Tetragonal Ir2Ni4In2C from first principles

The starting structure is a calculated one, made by putting other elements into a structure from the Materials Project or the Crystallography Open Database and relaxing it with the learned potential PET-OMat.

VASP relaxed the cell in r2SCAN, with PBE PAW potentials (C, Ni, In_d, Ir), a 520 eV cutoff, Gaussian smearing of 0.1 eV. That geometry also served for the hybrid HSE06 (VASP). A copy was also relaxed with the machine-learned potential MACE-MPA-0.

Computing times, on virtual CPUs of a shared Intel Xeon server
Method | k-points | One run
r2SCAN (VASP) | 8×8×4 | not given
r2SCAN (GPAW) | 8×8×4 | 3.4 min on 8 CPUs
rSCAN (VASP) | 8×8×4 | not given
SCAN+rVV10 (VASP) | 8×8×4 | not given
HSE06 (VASP) | 8×8×4 | not given
MACE-MPA-0 | n/a | under 1 s on 1 CPU
One run is the wall time to compute the 9-atom cell from scratch, at fixed geometry with those k-points, plus any analysis of its bands, orbitals and charges, which differs between methods. HSE06 (VASP) takes its exact exchange from every second k-point along each axis.

The properties listed below are for a state with no moment on Ni. The formation energy's elemental references include diamond-cubic C. HSE06 tends to make a metal's bands too wide and its moments too large, so a GGA is often nearer to measurement. The density of states is a broadened average over interpolated bands, and can be 20% or more from the value at the Fermi level itself.

Property | r2SCAN | HSE06 | MACE-MPA-0
Formation energy (eV/atom) | −0.100 | n/a | −0.058
Volume per atom (Å³) | 12.90 | n/a | 13.07
Bulk modulus (GPa) | n/a | n/a | 174
Density of states at E_F (states/eV per atom) | 0.38 | 0.22 | n/a

It has no band gap in r2SCAN, and the states at the Fermi level are mainly Ni d and Ir d. It has none in HSE06 either.

At 0 K, MACE-MPA-0 finds no imaginary vibration in a supercell of 36 atoms.

data_Ir2Ni4In2C
_symmetry_space_group_name_H-M 'P4/mmm'
_symmetry_Int_Tables_number 123
_cell_length_a 3.958
_cell_length_b 3.958
_cell_length_c 7.412
_cell_angle_alpha 90
_cell_angle_beta 90
_cell_angle_gamma 90
loop_
_atom_site_label
_atom_site_fract_x
_atom_site_fract_y
_atom_site_fract_z
C1 0 0 0
Ni1 0 0.5 0.5
Ni2 0 0.5 0
In1 0.5 0.5 0.2606
Ir1 0 0 0.2641